Relaxed structures: MnGa2S4

In a sheet of MnGa2S4, one Mn atom in 4 was replaced by Fe, Cu or Bi. All runs used one cell of 28 atoms, in which the atoms and the in-plane lattice relaxed.

A sheet of MnGa2S4, spin-polarized, relaxed in PBE (GPAW):
28
Lattice="7.4648 0 0 -3.7324 6.4647 0 0 0 22.1599" pbc="T T F"
S 1.866 1.077 6.456
S 5.599 1.077 6.456
S 0 4.31 6.456
S 3.732 4.31 6.456
Ga 0 0 7.457
Ga 3.732 0 7.457
Ga -1.866 3.232 7.457
Ga 1.866 3.232 7.457
S 0 0 9.723
S 3.732 0 9.723
S -1.866 3.232 9.723
S 1.866 3.232 9.723
Ga 1.866 1.077 11.154
Ga 5.599 1.077 11.154
Ga 0 4.31 11.154
Ga 3.732 4.31 11.154
S 0 2.155 12.378
S 3.732 2.155 12.378
S -1.866 5.387 12.378
S 1.866 5.387 12.378
Mn 0 2.155 14.805
Mn 3.732 2.155 14.805
Mn -1.866 5.387 14.805
Mn 1.866 5.387 14.805
S 1.866 1.077 15.657
S 5.599 1.077 15.657
S 0 4.31 15.657
S 3.732 4.31 15.657

Fe substituting for Mn in a sheet of MnGa2S4, 1 in 4, spin-polarized, relaxed in PBE (GPAW):
28
Lattice="7.4262 0 0 -3.7131 6.4313 0 0 0 22.1599" pbc="T T F"
S 1.86 1.07 6.448
S 5.566 1.07 6.448
S 0 4.292 6.448
S 3.713 4.288 6.446
Ga 0 0 7.463
Ga 3.713 0 7.475
Ga -1.856 3.215 7.463
Ga 1.856 3.215 7.463
S 0 0.003 9.726
S 3.713 0 9.739
S -1.854 3.214 9.726
S 1.854 3.214 9.726
Ga 3.713 4.288 11.149
Ga 1.849 1.076 11.184
Ga 5.577 1.076 11.184
Ga 0 4.279 11.184
S 0 2.144 12.437
S 3.713 2.15 12.393
S -1.862 5.356 12.393
S 1.862 5.356 12.393
Fe 0 2.144 14.716
Mn 3.713 2.126 14.802
Mn -1.842 5.368 14.802
Mn 1.842 5.368 14.802
S 1.818 1.094 15.627
S 5.608 1.094 15.627
S 0 4.243 15.627
S 3.713 4.288 15.631

Cu substituting for Mn in a sheet of MnGa2S4, 1 in 4, spin-polarized, relaxed in PBE (GPAW):
28
Lattice="7.4084 0 0 -3.7042 6.4159 0 0 0 22.1599" pbc="T T F"
S 1.855 1.068 6.444
S 5.553 1.068 6.444
S 0 4.281 6.444
S 3.704 4.277 6.435
Ga 3.704 0 7.471
Ga -1.853 3.208 7.458
Ga 1.853 3.208 7.458
Ga -3.704 6.415 7.458
S 0 0.002 9.72
S 3.704 0 9.733
S -1.85 3.207 9.72
S 1.85 3.207 9.72
Ga 1.84 1.076 11.177
Ga 5.569 1.076 11.177
Ga 0 4.263 11.177
Ga 3.704 4.277 11.172
S 0 2.139 12.382
S 3.704 2.129 12.389
S -1.844 5.351 12.389
S 1.844 5.351 12.389
Cu 0 2.139 14.748
Mn 3.704 2.091 14.853
Mn -1.81 5.371 14.853
Mn 1.81 5.371 14.853
S 1.816 1.09 15.614
S 5.592 1.09 15.614
S 0 4.236 15.614
S 3.704 4.277 15.613

Bi substituting for Mn in a sheet of MnGa2S4, 1 in 4, spin-polarized, relaxed in PBE (GPAW):
28
Lattice="7.5002 0 0 -3.7501 6.4954 0 0 0 22.1599" pbc="T T F"
S 1.871 1.085 6.412
S 5.629 1.085 6.412
S 0 4.326 6.412
S 3.75 4.33 6.372
Ga 3.75 0 7.372
Ga 1.889 3.256 7.398
Ga 5.611 3.256 7.398
Ga 3.75 6.479 7.398
S 3.75 0 9.65
S 1.906 3.266 9.663
S 5.594 3.266 9.663
S 3.75 6.459 9.663
Ga 1.887 1.076 11.042
Ga 5.613 1.076 11.042
Ga 0 4.344 11.042
Ga 3.75 4.33 11.215
S 0 2.165 12.145
S 3.75 2.123 12.362
S -1.839 5.434 12.362
S 1.839 5.434 12.362
Mn 3.75 2.084 14.828
Mn -1.805 5.453 14.828
Mn 1.805 5.453 14.828
Bi 0 2.165 15.038
S 3.75 4.33 15.459
S 2.069 0.971 16.051
S 5.432 0.971 16.051
S 0 4.554 16.051
